Computed properties of Mg3Hg4S5Se2 (R3m)

This crystal was derived from Mg3Zn4S5Se2 (R3m; itself made from ZnS by substitution) by replacing Zn by Hg.

r2SCAN: meta-GGA DFT (our DFT code), gave the structure
HSE06: hybrid DFT (our DFT code), at the r2SCAN geometry

Computing times, on virtual CPUs of a shared AMD EPYC server
Method | k-points | One run
r2SCAN (our DFT code) | 7×7×7 | 2.9 min on 2 CPUs
MS-PBEl (VASP) | 7×7×7 | not given
r2SCAN+D4+SOC (our DFT code) | 7×7×7 | 2.2 min on 6 CPUs
HSE06 (our DFT code) | 4×4×4 | 64 s on 6 CPUs
r2SCAN0+SOC (our DFT code) | 4×4×4 | 7.4 min on 16 CPUs
One run is the wall time to compute the 14-atom cell from scratch, at fixed geometry with those k-points, plus any analysis of its bands, orbitals and charges, which differs between methods.

Spin-orbit coupling is left out of the properties listed below, though the crystal holds Hg. The formation energy's elemental references include the S8 molecule. For the thermal conductivity, force constants were fitted to randomly displaced supercells, with k-meshes of their own, for the phonons' Boltzmann equation with three-phonon, four-phonon and isotope scattering. The crystal is perfect, ordered and at its 0 K volume, and conduction and scattering by electrons are left out. With r2SCAN or PBEsol, half of about 90 measured crystals came within a fifth and nine in ten within a factor of 2, not counting the softest and most anharmonic, for which no value is given. Heat that tunnels between modes is added, by Wigner's formula. A random alloy can conduct several times less than an ordered one, and tens of times less if its masses differ widely. A learned potential lacks long-range dipole forces, and is typically 10 to 25% from DFT.

The crystal is trigonal, R3m (No. 160, hexagonal axes), with a = 4.178 Å, c = 71.099 Å. Its sites are Mg 3a (0, 0, 0.0003), 3a (0, 0, 0.4745), 3a (0, 0, 0.7152); S 3a (0, 0, 0.9659), 3a (0, 0, 0.2511), 3a (0, 0, 0.5361), 3a (0, 0, 0.4399), 3a (0, 0, 0.0580); Hg 3a (0, 0, 0.2871), 3a (0, 0, 0.5723), 3a (0, 0, 0.1905), 3a (0, 0, 0.0941); Se 3a (0, 0, 0.1529), 3a (0, 0, 0.6790).

Property | r2SCAN | HSE06
Band gap (eV) | 0.55 | 1.10
Formation energy (eV/atom) | −0.789 | n/a
Volume per atom (Å³) | 25.60 | n/a
Mean lattice thermal conductivity at 300 K (W/(m K)) | 1.73 | n/a

In r2SCAN the gap is direct; the valence edge is mainly S p; the conduction edge is mainly Hg s and S s. r2SCAN0 typically makes a semiconductor's gap 0.7 eV too wide. The hybrid r2SCAN0+SOC in our DFT code disagrees on the band gap, giving 1.90 eV. PBEsol in our DFT code disagrees on the band gap, giving 0.18 eV.

At 0 K, r2SCAN finds no imaginary vibration at the zone centre.